Relaxed structures: AlH3

In AlH3, every Al atom was replaced by Ga or In. Each began in the structure of AlH3, and the atoms and the lattice relaxed within its symmetry.

AlH3 (Immm), relaxed in r2SCAN+D3(BJ) (VASP):
{"group": "Immm", "cell": {"a": 2.591, "b": 3.37, "c": 7.992}, "sites": [["Al", "2a", 0, 0, 0], ["H", "2d", 0, 0.5, 0], ["H", "4j", 0, 0.5, 0.356]]}

AlH3 (Immm), relaxed in rev-vdW-DF2 (Quantum ESPRESSO):
{"group": "Immm", "cell": {"a": 2.616, "b": 3.414, "c": 8.12}, "sites": [["Al", "2a", 0, 0, 0], ["H", "2d", 0, 0.5, 0], ["H", "4j", 0, 0.5, 0.3562]]}

AlH3 (Immm), relaxed in LDA (GPAW):
{"group": "Immm", "cell": {"a": 2.582, "b": 3.394, "c": 7.7}, "sites": [["Al", "2a", 0, 0, 0], ["H", "2d", 0, 0.5, 0], ["H", "4j", 0, 0.5, 0.3473]]}

AlH3 (Immm), relaxed in optB88-vdW (SIESTA):
{"group": "Immm", "cell": {"a": 2.65, "b": 3.454, "c": 8.056}, "sites": [["Al", "2a", 0, 0, 0], ["H", "2d", 0, 0.5, 0], ["H", "4j", 0, 0.5, 0.3545]]}

GaH3 (Immm), unstable to distortion according to a learned potential, relaxed in r2SCAN+D3(BJ) (VASP) (doubtful):
{"group": "Immm", "cell": {"a": 2.623, "b": 3.42, "c": 8.045}, "sites": [["Ga", "2a", 0, 0, 0], ["H", "2d", 0, 0.5, 0], ["H", "4j", 0, 0.5, 0.3517]]}

GaH3 (Immm), unstable to distortion according to a learned potential, relaxed in rev-vdW-DF2 (Quantum ESPRESSO):
{"group": "Immm", "cell": {"a": 2.673, "b": 3.462, "c": 8.056}, "sites": [["Ga", "2a", 0, 0, 0], ["H", "2d", 0, 0.5, 0], ["H", "4j", 0, 0.5, 0.3506]]}

GaH3 (Immm), unstable to distortion according to a learned potential, relaxed in LDA (GPAW):
{"group": "Immm", "cell": {"a": 2.647, "b": 3.479, "c": 7.643}, "sites": [["Ga", "2a", 0, 0, 0], ["H", "2d", 0, 0.5, 0], ["H", "4j", 0, 0.5, 0.3396]]}

GaH3 (Immm), unstable to distortion according to a learned potential, relaxed in optB88-vdW (SIESTA):
{"group": "Immm", "cell": {"a": 2.72, "b": 3.489, "c": 8.098}, "sites": [["Ga", "2a", 0, 0, 0], ["H", "2d", 0, 0.5, 0], ["H", "4j", 0, 0.5, 0.351]]}

InH3 (Immm), relaxed in r2SCAN+D3(BJ) (VASP) (doubtful):
{"group": "Immm", "cell": {"a": 2.988, "b": 3.774, "c": 8.251}, "sites": [["H", "2d", 0, 0.5, 0], ["H", "4j", 0, 0.5, 0.3432], ["In", "2a", 0, 0, 0]]}

InH3 (Immm), relaxed in rev-vdW-DF2 (Quantum ESPRESSO):
{"group": "Immm", "cell": {"a": 3.046, "b": 3.815, "c": 8.302}, "sites": [["H", "2d", 0, 0.5, 0], ["H", "4j", 0, 0.5, 0.3439], ["In", "2a", 0, 0, 0]]}

InH3 (Immm), relaxed in LDA (GPAW):
{"group": "Immm", "cell": {"a": 2.984, "b": 3.759, "c": 7.835}, "sites": [["H", "2d", 0, 0.5, 0], ["H", "4j", 0, 0.5, 0.3357], ["In", "2a", 0, 0, 0]]}

InH3 (Immm), relaxed in optB88-vdW (SIESTA):
{"group": "Immm", "cell": {"a": 3.067, "b": 3.834, "c": 8.329}, "sites": [["H", "2d", 0, 0.5, 0], ["H", "4j", 0, 0.5, 0.3441], ["In", "2a", 0, 0, 0]]}

GaH3 (Immm), held on the lattice of AlH3, relaxed in r2SCAN+D3(BJ) (VASP) (doubtful):
{"group": "Immm", "cell": {"a": 2.591, "b": 3.371, "c": 7.993}, "sites": [["Ga", "2a", 0, 0, 0], ["H", "2d", 0, 0.5, 0], ["H", "4j", 0, 0.5, 0.3497]]}

GaH3 (Immm), held on the lattice of AlH3, relaxed in rev-vdW-DF2 (Quantum ESPRESSO):
{"group": "Immm", "cell": {"a": 2.616, "b": 3.414, "c": 8.12}, "sites": [["Ga", "2a", 0, 0, 0], ["H", "2d", 0, 0.5, 0], ["H", "4j", 0, 0.5, 0.3498]]}

GaH3 (Immm), held on the lattice of AlH3, relaxed in LDA (GPAW):
{"group": "Immm", "cell": {"a": 2.582, "b": 3.395, "c": 7.704}, "sites": [["Ga", "2a", 0, 0, 0], ["H", "2d", 0, 0.5, 0], ["H", "4j", 0, 0.5, 0.3382]]}

GaH3 (Immm), held on the lattice of AlH3, relaxed in optB88-vdW (SIESTA):
{"group": "Immm", "cell": {"a": 2.65, "b": 3.454, "c": 8.057}, "sites": [["Ga", "2a", 0, 0, 0], ["H", "2d", 0, 0.5, 0], ["H", "4j", 0, 0.5, 0.3482]]}
